Relaxed structures: ZnRh2O4

In ZnRh2O4, every Zn atom was replaced by Mg or Cd. Each began in the structure of ZnRh2O4, and the atoms and the lattice relaxed within its symmetry.

CdRh2O4 (Fd-3m), relaxed in PBE (VASP):
{"group": "Fd-3m", "origin": 2, "cell": {"a": 8.892}, "sites": [["Cd", "8b", 0.125, 0.125, 0.625], ["O", "32e", 0.0188, 0.0188, 0.2312], ["Rh", "16c", 0, 0, 0]]}

CdRh2O4 (Fd-3m), held on the lattice of ZnRh2O4, relaxed in PBE (VASP):
{"group": "Fd-3m", "origin": 2, "cell": {"a": 8.617}, "sites": [["Cd", "8b", 0.125, 0.125, 0.625], ["O", "32e", 0.0171, 0.0171, 0.2329], ["Rh", "16c", 0, 0, 0]]}
